Relaxed structures: Pu

In pure Pu, every Pu atom was replaced by Li or Zr. Each began in the structure of Pu, and the atoms and the lattice relaxed within its symmetry.

Pu (I4/mmm), spin-polarized, relaxed in PBEsol (VASP) (doubtful):
{"group": "I4/mmm", "cell": {"a": 2.788, "c": 4.927}, "sites": [["Pu", "2a", 0, 0, 0]]}

Pu (I4/mmm), spin-polarized, relaxed in AM05 (VASP):
{"group": "I4/mmm", "cell": {"a": 2.72, "c": 4.955}, "sites": [["Pu", "2a", 0, 0, 0]]}

Pu (I4/mmm), spin-polarized, relaxed in MS1 (VASP):
{"group": "I4/mmm", "cell": {"a": 2.737, "c": 4.976}, "sites": [["Pu", "2a", 0, 0, 0]]}

Li (I4/mmm), relaxed in PBEsol (VASP) (doubtful):
{"group": "I4/mmm", "cell": {"a": 3.12, "c": 4.118}, "sites": [["Li", "2a", 0, 0, 0]]}

Li (I4/mmm), relaxed in AM05 (VASP):
{"group": "I4/mmm", "cell": {"a": 3.141, "c": 4.141}, "sites": [["Li", "2a", 0, 0, 0]]}

Zr (started in Fm-3m), relaxed in rVV10 (our DFT code):
{"group": "I4/mmm", "cell": {"a": 3.218, "c": 4.538}, "sites": [["Zr", "2a", 0, 0, 0]]}

Zr (started in Fm-3m), relaxed in MS1 (VASP):
{"group": "I4/mmm", "cell": {"a": 3.204, "c": 4.521}, "sites": [["Zr", "2a", 0, 0, 0]]}
